Relaxed structures: YSc2In3N6

One point defect at a time was put into YSc2In3N6: Y-on-In antisite (site 1 of 3); In vacancy (site 3 of 3); Sc-on-In antisite (site 3 of 3). The perfect cell has 24 atoms. Its lattice was held, and the atoms relaxed.

YSc2In3N6 (Pmm2), relaxed in N12 (VASP):
{"group": "Pmm2", "cell": {"a": 3.268, "b": 4.648, "c": 9.69}, "sites": [["In", "1b", 0, 0.5, 0.5059], ["In", "1b", 0, 0.5, 0.8348], ["In", "1c", 0.5, 0, 0.3361], ["N", "1a", 0, 0, 0.1504], ["N", "1a", 0, 0, 0.5053], ["N", "1a", 0, 0, 0.8285], ["N", "1d", 0.5, 0.5, 0.3413], ["N", "1d", 0.5, 0.5, 0.6691], ["N", "1d", 0.5, 0.5, 0.9994], ["Sc", "1c", 0.5, 0, 0.6679], ["Sc", "1c", 0.5, 0, 0.9936], ["Y", "1b", 0, 0.5, 0.1678]]}

A neutral Y-on-In antisite (site 1 of 3) in YSc2In3N6 (Pmm2), 24-atom cell, relaxed in r2SCAN (our DFT code):
24
Lattice="3.2937 4.6869 0 3.2937 -4.6869 0 -3.2937 0 -9.7752" pbc="T T T"
Sc 0 0 -9.741
Sc 3.294 0 -9.741
In 1.647 2.343 -8.177
Y 1.647 -2.343 -8.104
N -1.647 0.005 -8.104
N 1.647 -0.005 -8.104
N -0.031 -2.343 -6.502
Sc 0 0 -6.486
Sc 3.294 0 -6.486
N 0.031 2.343 -6.502
N 1.647 -4.668 -4.921
In 1.647 -2.343 -4.918
N 1.647 -0.019 -4.921
In 1.647 2.343 -4.949
N 3.297 -2.343 -3.35
N 3.29 2.343 -3.35
In 0 0 -3.28
In 3.294 0 -3.28
Y 1.647 -2.343 -1.658
Y 1.647 2.343 -1.67
N 1.647 -0.003 -1.513
N 4.941 0.003 -1.513
N 3.301 -2.343 -0.015
N 3.287 2.343 -0.015

A neutral Y-on-In antisite (site 1 of 3) in YSc2In3N6 (Pmm2), 24-atom cell, relaxed in PBEsol (our DFT code):
24
Lattice="3.2825 4.6672 0 3.2825 -4.6672 0 -3.2825 0 -9.7204" pbc="T T T"
Sc 0 0 -9.687
Sc 3.282 0 -9.687
Y 1.641 -2.334 -8.058
N -1.641 0.014 -8.053
N 1.641 -0.014 -8.053
In 1.641 2.334 -8.144
N -0.03 -2.334 -6.474
Sc 0 0 -6.452
Sc 3.282 0 -6.452
N 0.03 2.334 -6.474
N 1.641 -4.649 -4.895
In 1.641 -2.334 -4.894
N 1.641 -0.019 -4.895
In 1.641 2.334 -4.926
N 3.286 -2.334 -3.329
In 0 0 -3.255
In 3.282 0 -3.255
N 3.279 2.334 -3.329
Y 1.641 -2.334 -1.652
Y 1.641 2.334 -1.661
N 1.641 -0.005 -1.484
N 4.924 0.005 -1.484
N 3.295 -2.334 -0.027
N 3.269 2.334 -0.027

A neutral Y-on-In antisite (site 1 of 3) in YSc2In3N6 (Pmm2), 24-atom cell, relaxed in N12 (VASP):
24
Lattice="3.2684 4.6481 0 3.2684 -4.6481 0 -3.2684 0 -9.6899" pbc="T T T"
Sc 0 0 -9.656
Sc 3.268 0 -9.656
In 1.634 2.324 -8.115
Y 1.634 -2.324 -8.033
N -1.634 0.015 -8.026
N 1.634 -0.015 -8.026
N -0.029 -2.324 -6.453
N 0.029 2.324 -6.453
Sc 0 0 -6.438
Sc 3.268 0 -6.438
In 1.634 -2.324 -4.875
N -1.634 0.019 -4.888
N 1.634 -0.019 -4.888
In 1.634 2.324 -4.911
N 3.272 -2.324 -3.314
In 0 0 -3.253
In 3.268 0 -3.253
N 3.265 2.324 -3.314
Y 1.634 2.324 -1.654
Y 1.634 -2.324 -1.64
N 1.634 -0.005 -1.473
N 4.903 0.005 -1.473
N 3.282 -2.324 -0.024
N 3.255 2.324 -0.024

A neutral In vacancy (site 3 of 3) in YSc2In3N6 (Pmm2), 24-atom cell, spin-polarized, relaxed in r2SCAN (our DFT code):
23
Lattice="3.2937 4.6869 0 3.2937 -4.6869 0 -3.2937 0 -9.7752" pbc="T T T"
N 0 -2.324 -9.735
Sc 3.294 0 -9.679
N 0 2.324 -9.735
In 1.647 -2.343 -8.169
In 1.647 2.343 -8.169
N -1.646 0 -8.097
N 1.646 0 -8.097
Sc 0 0 -6.567
N 0 -2.36 -6.546
N 0 2.36 -6.546
Sc 3.294 0 -6.405
N -1.583 0 -5.107
N 1.583 0 -5.107
In 1.647 -2.343 -4.888
In 1.647 2.343 -4.888
N 3.294 -2.54 -3.353
N 3.294 2.54 -3.353
In 0 0 -3.306
Y 1.647 -2.343 -1.696
Y 1.647 2.343 -1.696
N 1.589 0 -1.32
N 4.999 0 -1.32
Sc 3.294 0 -0.022

A neutral In vacancy (site 3 of 3) in YSc2In3N6 (Pmm2), 24-atom cell, spin-polarized, relaxed in PBEsol (our DFT code) (doubtful):
23
Lattice="3.2825 4.6672 0 3.2825 -4.6672 0 -3.2825 0 -9.7204" pbc="T T T"
N 0 -2.314 -9.694
N 0 2.314 -9.694
Sc 3.282 0 -9.618
In 1.641 -2.334 -8.124
N -1.638 0 -8.059
N 1.638 0 -8.059
In 1.641 2.334 -8.124
N 0 -2.351 -6.516
Sc 0 0 -6.528
N 0 2.351 -6.516
Sc 3.282 0 -6.381
N -1.576 0 -5.087
N 1.576 0 -5.087
In 1.641 -2.334 -4.867
In 1.641 2.334 -4.867
N 3.282 -2.53 -3.322
In 0 0 -3.288
N 3.282 2.53 -3.322
Y 1.641 -2.334 -1.676
Y 1.641 2.334 -1.676
N 1.584 0 -1.299
N 4.981 0 -1.299
Sc 3.282 0 -0.001

A neutral In vacancy (site 3 of 3) in YSc2In3N6 (Pmm2), 24-atom cell, spin-polarized, relaxed in N12 (VASP) (doubtful):
23
Lattice="3.2684 4.6481 0 3.2684 -4.6481 0 -3.2684 0 -9.6899" pbc="T T T"
N 0 -2.306 -9.663
Sc 0 0 -9.684
N 0 2.306 -9.663
Sc 3.268 0 -9.589
In 1.634 -2.324 -8.096
In 1.634 2.324 -8.096
N -1.632 0 -8.034
N 1.632 0 -8.034
N 0 -2.342 -6.495
Sc 0 0 -6.511
N 0 2.342 -6.495
Sc 3.268 0 -6.368
N -1.573 0 -5.086
N 1.573 0 -5.086
In 1.634 -2.324 -4.852
In 1.634 2.324 -4.852
N 3.268 -2.525 -3.307
In 0 0 -3.298
N 3.268 2.525 -3.307
Y 1.634 -2.324 -1.663
Y 1.634 2.324 -1.663
N 1.584 0 -1.285
N 4.953 0 -1.285

A neutral Sc-on-In antisite (site 3 of 3) in YSc2In3N6 (Pmm2), 24-atom cell, relaxed in r2SCAN (our DFT code):
24
Lattice="3.2937 4.6869 0 3.2937 -4.6869 0 -3.2937 0 -9.7752" pbc="T T T"
N 0 -2.36 -9.746
Sc 0 0 -9.74
Sc 3.294 0 -9.709
N 0 2.36 -9.746
In 1.647 -2.343 -8.148
N -1.65 0 -8.111
N 1.65 0 -8.111
In 1.647 2.343 -8.148
N 0 -2.334 -6.527
Sc 0 0 -6.52
Sc 3.294 0 -6.532
N 0 2.334 -6.527
In 1.647 -2.343 -4.928
N 1.674 0 -4.918
N 4.914 0 -4.918
In 1.647 2.343 -4.928
N 3.294 -2.278 -3.32
In 0 0 -3.271
Sc 3.294 0 -3.333
N 3.294 2.278 -3.32
Y 1.647 -2.343 -1.634
Y 1.647 2.343 -1.634
N 1.687 0 -1.542
N 4.9 0 -1.542

A neutral Sc-on-In antisite (site 3 of 3) in YSc2In3N6 (Pmm2), 24-atom cell, relaxed in PBEsol (our DFT code):
24
Lattice="3.2825 4.6672 0 3.2825 -4.6672 0 -3.2825 0 -9.7204" pbc="T T T"
N 0 -2.353 -9.705
Sc 0 0 -9.69
Sc 3.282 0 -9.659
N 0 2.353 -9.705
In 1.641 -2.334 -8.11
N -1.644 0 -8.061
N 1.644 0 -8.061
In 1.641 2.334 -8.11
N 0 -2.323 -6.493
Sc 0 0 -6.485
Sc 3.282 0 -6.499
N 0 2.323 -6.493
In 1.641 -2.334 -4.902
N 1.672 0 -4.89
N 4.893 0 -4.89
In 1.641 2.334 -4.902
N 3.282 -2.258 -3.293
Sc 3.282 0 -3.315
N 3.282 2.258 -3.293
In 0 0 -3.244
Y 1.641 -2.334 -1.626
Y 1.641 2.334 -1.626
N 1.685 0 -1.517
N 4.88 0 -1.517

A neutral Sc-on-In antisite (site 3 of 3) in YSc2In3N6 (Pmm2), 24-atom cell, relaxed in N12 (VASP):
24
Lattice="3.2684 4.6481 0 3.2684 -4.6481 0 -3.2684 0 -9.6899" pbc="T T T"
N 0 -2.341 -9.675
Sc 0 0 -9.663
N 0 2.341 -9.675
Sc 3.268 0 -9.634
In 1.634 -2.324 -8.084
In 1.634 2.324 -8.084
N -1.638 0 -8.028
N 1.638 0 -8.028
N 0 -2.312 -6.471
Sc 0 0 -6.471
Sc 3.268 0 -6.489
N 0 2.312 -6.471
In 1.634 -2.324 -4.887
N 1.668 0 -4.875
N 4.869 0 -4.875
In 1.634 2.324 -4.887
N 3.268 -2.241 -3.28
Sc 3.268 0 -3.32
N 3.268 2.241 -3.28
In 0 0 -3.24
Y 1.634 -2.324 -1.62
Y 1.634 2.324 -1.62
N 1.675 0 -1.501
N 4.862 0 -1.501
